Tetragonal FeTa2Ga2 from first principles

This crystal was built from FeTi2Ge2 (P4/mbm) by replacing Ge by Ga, then replacing Ti by Ta.

How was it computed?
r2SCAN: meta-GGA DFT (VASP), gave the structure
PBEsol: plane-wave DFT (GPAW), relaxed for itself
PET-OMat-S: machine-learned potential, relaxed for itself

Computing times, on virtual CPUs of a shared Intel Xeon server
Method | k-points | One run
r2SCAN (VASP) | 5×5×9 | not given
r2SCAN (GPAW) | 5×5×9 | 3.2 min on 8 CPUs
PBEsol (GPAW) | 5×5×9 | 2.4 min on 4 CPUs
rSCAN (VASP) | 5×5×9 | not given
MS-PBEl (VASP) | 5×5×9 | not given
PET-OMat-S | n/a | under 1 s on 1 CPU
PBEsol+DMFT (w2dynamics) | 10×6×6 | not given
One run is the wall time to compute the 10-atom cell from scratch, at fixed geometry with those k-points, plus any analysis of its bands, orbitals and charges, which differs between methods. DMFT's k-points and times are for primitive cells, which can have fewer atoms, and one run covers its bands and all the iterations of its loop.

A machine-learned potential finds that this structure, once disturbed, distorts and gains at least 33 meV per atom. r2SCAN tends to overstate a metal's moments. The density of states is a broadened average over interpolated bands, and can be 20% or more from the value at the Fermi level itself. Bulk FeTa2Ga2 was computed with parallel spins. At its relaxed geometry under PBEsol, one antiparallel start ends within 15 meV per magnetic atom, so the true order is left open. That test may not hold for r2SCAN, which finds much larger moments.

Where are the atoms?
The crystal is tetragonal (P4/mbm). Its primitive cell in POSCAR format:
FeTa2Ga2
1.0
-6.4632 0 0
0 -6.4632 0
0 0 3.7018
Ta Fe Ga
4 2 4
Direct
0.1743 0.6743 0
0.8257 0.3257 0
0.3257 0.1743 0
0.6743 0.8257 0
0 0 0.5
0.5 0.5 0.5
0.3686 0.8686 0.5
0.6314 0.1314 0.5
0.1314 0.3686 0.5
0.8686 0.6314 0.5

What does the calculation predict?
Method | Formation energy (eV/atom) | Spin moment per atom (μB) | Volume per atom (Å³) | Density of states at E_F (states/eV per atom)
r2SCAN | −0.123 | 0.45 | 15.46 | 0.43
PBEsol | −0.101 | 0.27 | 15.19 | 0.58
PET-OMat-S | −0.049 | n/a | 15.37 | n/a

It has no band gap in r2SCAN, and the states at the Fermi level are mainly Ta d and Fe d. Dynamical mean-field theory (PBEsol+DMFT in w2dynamics; U = 6.6 eV and J = 0.82 eV on Fe d) describes the paramagnet at 600 K. Such results depend on U and J. The paramagnet is a bad metal, in which d electrons of Fe scatter too strongly to form quasiparticles, so it has no mass enhancement. It has unscreened d moments of up to 1.8 μB.

What is known of its stability?
At 0 K, PET-OMat-S finds it unstable, with imaginary vibration at the zone centre (down to 91i cm⁻¹).